Relaxed structures: Sc2Pd2Ge3

One point defect at a time was put into Sc2Pd2Ge3: Sc vacancy (12-fold site); Ge-on-Pd antisite; H interstitial. The perfect cell has 28 atoms. Its lattice was held, and the atoms relaxed.

Sc2Pd2Ge3 (P21/m), relaxed in r2SCAN:
{"group": "P2_1/m", "cell": {"a": 4.025, "b": 6.922, "c": 9.046, "beta": 102.85}, "sites": [["Ge", "2e", 0.2239, 0.25, 0.4478], ["Ge", "4f", 0.4374, 0.0673, 0.8742], ["Pd", "4f", 0.3061, 0.5471, 0.6121], ["Sc", "2e", 0.0524, 0.25, 0.1051], ["Sc", "2e", 0.1536, 0.75, 0.3075]]}

Sc2Pd2Ge3 (P21/m), relaxed in PBEsol:
{"group": "P2_1/m", "cell": {"a": 3.987, "b": 6.887, "c": 8.996, "beta": 102.8}, "sites": [["Ge", "2e", 0.2239, 0.25, 0.4477], ["Ge", "4f", 0.4372, 0.0671, 0.8738], ["Pd", "4f", 0.3059, 0.5473, 0.6117], ["Sc", "2e", 0.052, 0.25, 0.1044], ["Sc", "2e", 0.1534, 0.75, 0.3072]]}

A neutral Sc vacancy (12-fold site) in Sc2Pd2Ge3 (P21/m), 28-atom cell, relaxed in r2SCAN:
27
Lattice="-4.0251 0 6.9216 -4.0251 0 -6.9216 -2.0126 -8.8197 0" pbc="T T T"
Sc -6.038 -6.093 -5.202
Ge -4.024 -3.953 -5.205
Sc -4.024 -0.936 -5.137
Ge -4.053 -7.716 -3.913
Pd -6.014 -3.429 -3.794
Pd -4.018 -5.387 -3.125
Ge -6.151 -1.135 -2.962
Sc -6.043 -7.894 -1.73
Ge -6.075 -4.809 -1.73
Sc -4.03 -2.694 -1.73
Ge -6.151 -1.135 -0.499
Ge -1.9 -1.123 -0.502
Pd -8.052 -5.452 -0.326
Pd -4.018 -5.387 -0.336
Pd -6.014 -3.429 0.333
Pd -2.034 -3.41 0.337
Ge -8.026 -7.746 0.487
Ge -4.053 -7.716 0.452
Sc -6.038 -6.093 1.741
Ge -4.024 -3.953 1.745
Sc -4.024 -0.936 1.676
Ge -4.001 -7.746 2.974
Pd -6.059 -3.41 3.123
Pd -4.027 -5.452 3.787
Ge -5.925 -1.123 3.962
Sc -6.043 -7.831 5.191
Ge -5.993 -4.776 5.191

A neutral Sc vacancy (12-fold site) in Sc2Pd2Ge3 (P21/m), 28-atom cell, relaxed in PBEsol:
27
Lattice="-3.9873 0 6.8874 -3.9873 0 -6.8874 -1.9937 -8.7718 0" pbc="T T T"
Sc -5.98 -6.066 -5.17
Ge -3.986 -3.936 -5.187
Sc -3.988 -0.926 -5.083
Ge -4.014 -7.672 -3.888
Pd -5.953 -3.413 -3.777
Pd -3.977 -5.355 -3.107
Ge -6.132 -1.142 -2.949
Sc -5.986 -7.843 -1.722
Ge -6.018 -4.783 -1.722
Sc -3.994 -2.669 -1.722
Ge -6.132 -1.142 -0.495
Ge -1.852 -1.126 -0.497
Pd -7.976 -5.424 -0.326
Pd -3.977 -5.355 -0.336
Pd -5.953 -3.413 0.333
Pd -2.018 -3.391 0.341
Ge -4.014 -7.672 0.444
Ge -7.949 -7.708 0.482
Sc -3.988 -0.926 1.639
Sc -5.98 -6.066 1.727
Ge -3.986 -3.936 1.743
Ge -3.962 -7.708 2.961
Pd -6.005 -3.391 3.103
Pd -3.989 -5.424 3.769
Ge -5.839 -1.126 3.94
Sc -5.986 -7.76 5.166
Ge -5.932 -4.737 5.166

A neutral Ge-on-Pd antisite in Sc2Pd2Ge3 (P21/m), 28-atom cell, relaxed in r2SCAN:
28
Lattice="-4.0251 0 6.9216 -4.0251 0 -6.9216 -2.0126 -8.8197 0" pbc="T T T"
Sc -6.04 -6.105 -5.209
Sc -4.075 -0.892 -5.162
Ge -4.108 -3.933 -5.139
Pd -6.037 -3.331 -3.695
Pd -3.934 -5.437 -3.141
Ge -2.019 -1.099 -3.017
Ge -6.041 -1.056 -2.846
Ge -6.038 -5.087 -1.923
Sc -6.043 -7.941 -1.686
Sc -4.018 -2.693 -1.717
Ge -2.005 -1.069 -0.497
Pd -4.059 -5.368 -0.338
Pd -8.011 -5.333 -0.333
Ge -6.052 -1.143 -0.309
Ge -6.023 -3.642 0.287
Ge -4.008 -7.683 0.411
Ge -8.063 -7.646 0.418
Pd -2.019 -3.329 0.359
Sc -6.032 -6.179 1.764
Ge -3.94 -3.951 1.791
Sc -3.978 -0.904 1.753
Ge -4.014 -7.761 2.955
Ge -8.064 -7.725 2.954
Pd -6.034 -3.334 2.964
Pd -4.117 -5.474 3.786
Sc -6.037 -7.854 5.163
Ge -6.037 -4.81 5.22
Sc -4.037 -2.695 5.187

A neutral Ge-on-Pd antisite in Sc2Pd2Ge3 (P21/m), 28-atom cell, relaxed in PBEsol:
28
Lattice="-3.9873 0 6.8874 -3.9873 0 -6.8874 -1.9937 -8.7718 0" pbc="T T T"
Sc -5.982 -6.072 -5.179
Ge -4.071 -3.914 -5.11
Sc -4.045 -0.885 -5.126
Pd -5.98 -3.324 -3.668
Pd -3.885 -5.406 -3.125
Ge -1.998 -1.1 -3.002
Ge -5.987 -1.051 -2.828
Ge -5.981 -5.093 -1.924
Sc -5.984 -7.919 -1.679
Sc -3.984 -2.67 -1.703
Ge -1.982 -1.064 -0.491
Pd -7.936 -5.298 -0.335
Pd -4.02 -5.329 -0.339
Ge -5.997 -1.142 -0.295
Ge -5.969 -3.627 0.27
Ge -7.994 -7.599 0.404
Ge -3.965 -7.631 0.406
Pd -1.999 -3.311 0.366
Sc -5.977 -6.146 1.745
Sc -3.931 -0.89 1.746
Ge -3.901 -3.929 1.783
Ge -7.99 -7.683 2.935
Ge -3.974 -7.711 2.938
Pd -5.978 -3.324 2.949
Pd -4.092 -5.434 3.766
Sc -5.983 -7.812 5.128
Ge -5.98 -4.767 5.202
Sc -3.995 -2.674 5.165

A neutral H interstitial in Sc2Pd2Ge3 (P21/m), 28-atom cell, relaxed in r2SCAN:
29
Lattice="-4.0251 0 6.9216 -4.0251 0 -6.9216 -2.0126 -8.8197 0" pbc="T T T"
Sc -4.095 -0.958 -5.298
Sc -6.112 -6.109 -5.208
Ge -4.093 -3.983 -5.19
Ge -4.107 -7.717 -3.93
Pd -6.109 -3.395 -3.792
Pd -4.098 -5.409 -3.13
Ge -5.869 -1.113 -3.013
Ge -2.316 -1.119 -3.016
Sc -6.104 -7.834 -1.697
Ge -6.114 -4.856 -1.737
Sc -4.092 -2.777 -1.66
Ge -6.099 -1.115 -0.485
Ge -2.09 -1.12 -0.484
Pd -8.115 -5.424 -0.339
Pd -4.102 -5.415 -0.322
Pd -6.124 -3.418 0.331
Pd -2.065 -3.433 0.319
Ge -8.118 -7.719 0.466
Ge -4.095 -7.725 0.47
Sc -6.103 -6.117 1.744
Ge -4.096 -3.94 1.725
Sc -4.092 -0.921 1.868
Ge -4.084 -7.712 2.996
Pd -6.105 -3.412 3.143
Pd -4.093 -5.398 3.777
H -4.096 -0.915 4.002
Sc -6.11 -7.977 5.148
Sc -4.096 -2.664 5.128
Ge -6.101 -4.892 5.186

A neutral H interstitial in Sc2Pd2Ge3 (P21/m), 28-atom cell, relaxed in PBEsol:
29
Lattice="-3.9873 0 6.8874 -3.9873 0 -6.8874 -1.9937 -8.7718 0" pbc="T T T"
Sc -4.056 -0.94 -5.266
Sc -6.054 -6.082 -5.178
Ge -4.055 -3.959 -5.162
Ge -4.065 -7.67 -3.908
Pd -6.052 -3.388 -3.775
Pd -4.061 -5.377 -3.112
Ge -5.831 -1.115 -3.001
Ge -2.276 -1.122 -3.004
Sc -6.047 -7.801 -1.696
Ge -6.056 -4.829 -1.726
Sc -4.053 -2.756 -1.658
Ge -6.04 -1.114 -0.478
Ge -2.072 -1.119 -0.477
Pd -8.038 -5.388 -0.336
Pd -4.063 -5.383 -0.322
Pd -6.066 -3.403 0.332
Pd -2.046 -3.418 0.32
Ge -8.042 -7.672 0.461
Ge -4.057 -7.678 0.466
Sc -6.046 -6.088 1.735
Ge -4.057 -3.922 1.715
Sc -4.054 -0.918 1.831
Ge -4.05 -7.664 2.986
Pd -6.048 -3.406 3.125
Pd -4.053 -5.364 3.761
H -4.057 -0.907 3.975
Sc -6.053 -7.915 5.134
Sc -4.058 -2.651 5.111
Ge -6.045 -4.865 5.163
